Relaxed structures: LiTaRhTl

In LiTaRhTl, every Ta atom was replaced by V or Nb. Each began in the structure of LiTaRhTl, and the atoms and the lattice relaxed within its symmetry.

LiTaRhTl (F-43m), relaxed in PBEsol (GPAW):
{"group": "F-43m", "cell": {"a": 6.317}, "sites": [["Li", "4a", 0, 0, 0], ["Rh", "4b", 0, 0, 0.5], ["Ta", "4c", 0.25, 0.25, 0.25], ["Tl", "4d", 0.25, 0.25, 0.75]]}

LiTaRhTl (F-43m), relaxed in BLYP (Quantum ESPRESSO):
{"group": "F-43m", "cell": {"a": 6.487}, "sites": [["Li", "4a", 0, 0, 0], ["Rh", "4b", 0, 0, 0.5], ["Ta", "4c", 0.25, 0.25, 0.25], ["Tl", "4d", 0.25, 0.25, 0.75]]}

LiTaRhTl (F-43m), relaxed in r2SCAN (GPAW):
{"group": "F-43m", "cell": {"a": 6.354}, "sites": [["Li", "4a", 0, 0, 0], ["Rh", "4b", 0, 0, 0.5], ["Ta", "4c", 0.25, 0.25, 0.25], ["Tl", "4d", 0.25, 0.25, 0.75]]}

LiTaRhTl (F-43m), relaxed in HSE06 (VASP):
{"group": "F-43m", "cell": {"a": 6.318}, "sites": [["Li", "4a", 0, 0, 0], ["Rh", "4b", 0, 0, 0.5], ["Ta", "4c", 0.25, 0.25, 0.25], ["Tl", "4d", 0.25, 0.25, 0.75]]}

LiTaRhTl (F-43m), relaxed in sX-LDA (VASP):
{"group": "F-43m", "cell": {"a": 6.263}, "sites": [["Li", "4a", 0, 0, 0], ["Rh", "4b", 0, 0, 0.5], ["Ta", "4c", 0.25, 0.25, 0.25], ["Tl", "4d", 0.25, 0.25, 0.75]]}

LiTaRhTl (F-43m), relaxed in vdW-DF-C09 (SIESTA):
{"group": "F-43m", "cell": {"a": 6.338}, "sites": [["Li", "4a", 0, 0, 0], ["Rh", "4b", 0, 0, 0.5], ["Ta", "4c", 0.25, 0.25, 0.25], ["Tl", "4d", 0.25, 0.25, 0.75]]}

LiVRhTl (F-43m), relaxed in r2SCAN (GPAW):
{"group": "F-43m", "cell": {"a": 6.244}, "sites": [["Li", "4a", 0, 0, 0], ["Rh", "4b", 0, 0, 0.5], ["Tl", "4d", 0.25, 0.25, 0.75], ["V", "4c", 0.25, 0.25, 0.25]]}

LiVRhTl (F-43m), relaxed in HSE06 (VASP):
{"group": "F-43m", "cell": {"a": 6.205}, "sites": [["Li", "4a", 0, 0, 0], ["Rh", "4b", 0, 0, 0.5], ["Tl", "4d", 0.25, 0.25, 0.75], ["V", "4c", 0.25, 0.25, 0.25]]}

LiVRhTl (F-43m), relaxed in sX-LDA (VASP):
{"group": "F-43m", "cell": {"a": 6.161}, "sites": [["Li", "4a", 0, 0, 0], ["Rh", "4b", 0, 0, 0.5], ["Tl", "4d", 0.25, 0.25, 0.75], ["V", "4c", 0.25, 0.25, 0.25]]}

LiVRhTl (F-43m), relaxed in vdW-DF-C09 (SIESTA):
{"group": "F-43m", "cell": {"a": 6.228}, "sites": [["Li", "4a", 0, 0, 0], ["Rh", "4b", 0, 0, 0.5], ["Tl", "4d", 0.25, 0.25, 0.75], ["V", "4c", 0.25, 0.25, 0.25]]}

LiNbRhTl (F-43m), relaxed in PBEsol (GPAW):
{"group": "F-43m", "cell": {"a": 6.323}, "sites": [["Li", "4a", 0, 0, 0], ["Nb", "4c", 0.25, 0.25, 0.25], ["Rh", "4b", 0, 0, 0.5], ["Tl", "4d", 0.25, 0.25, 0.75]]}

LiNbRhTl (F-43m), relaxed in BLYP (Quantum ESPRESSO):
{"group": "F-43m", "cell": {"a": 6.5}, "sites": [["Li", "4a", 0, 0, 0], ["Nb", "4c", 0.25, 0.25, 0.25], ["Rh", "4b", 0, 0, 0.5], ["Tl", "4d", 0.25, 0.25, 0.75]]}

LiNbRhTl (F-43m), relaxed in sX-LDA (VASP):
{"group": "F-43m", "cell": {"a": 6.287}, "sites": [["Li", "4a", 0, 0, 0], ["Nb", "4c", 0.25, 0.25, 0.25], ["Rh", "4b", 0, 0, 0.5], ["Tl", "4d", 0.25, 0.25, 0.75]]}

LiNbRhTl (F-43m), relaxed in vdW-DF-C09 (SIESTA):
{"group": "F-43m", "cell": {"a": 6.351}, "sites": [["Li", "4a", 0, 0, 0], ["Nb", "4c", 0.25, 0.25, 0.25], ["Rh", "4b", 0, 0, 0.5], ["Tl", "4d", 0.25, 0.25, 0.75]]}

LiVRhTl (F-43m), held on the lattice of LiTaRhTl, relaxed in PBEsol (GPAW):
{"group": "F-43m", "cell": {"a": 6.317}, "sites": [["Li", "4a", 0, 0, 0], ["Rh", "4b", 0, 0, 0.5], ["Tl", "4d", 0.25, 0.25, 0.75], ["V", "4c", 0.25, 0.25, 0.25]]}

LiVRhTl (F-43m), held on the lattice of LiTaRhTl, relaxed in r2SCAN (GPAW):
{"group": "F-43m", "cell": {"a": 6.354}, "sites": [["Li", "4a", 0, 0, 0], ["Rh", "4b", 0, 0, 0.5], ["Tl", "4d", 0.25, 0.25, 0.75], ["V", "4c", 0.25, 0.25, 0.25]]}

LiVRhTl (F-43m), held on the lattice of LiTaRhTl, relaxed in HSE06 (VASP):
{"group": "F-43m", "cell": {"a": 6.318}, "sites": [["Li", "4a", 0, 0, 0], ["Rh", "4b", 0, 0, 0.5], ["Tl", "4d", 0.25, 0.25, 0.75], ["V", "4c", 0.25, 0.25, 0.25]]}

LiVRhTl (F-43m), held on the lattice of LiTaRhTl, relaxed in sX-LDA (VASP):
{"group": "F-43m", "cell": {"a": 6.263}, "sites": [["Li", "4a", 0, 0, 0], ["Rh", "4b", 0, 0, 0.5], ["Tl", "4d", 0.25, 0.25, 0.75], ["V", "4c", 0.25, 0.25, 0.25]]}

LiVRhTl (F-43m), held on the lattice of LiTaRhTl, relaxed in vdW-DF-C09 (SIESTA):
{"group": "F-43m", "cell": {"a": 6.338}, "sites": [["Li", "4a", 0, 0, 0], ["Rh", "4b", 0, 0, 0.5], ["Tl", "4d", 0.25, 0.25, 0.75], ["V", "4c", 0.25, 0.25, 0.25]]}
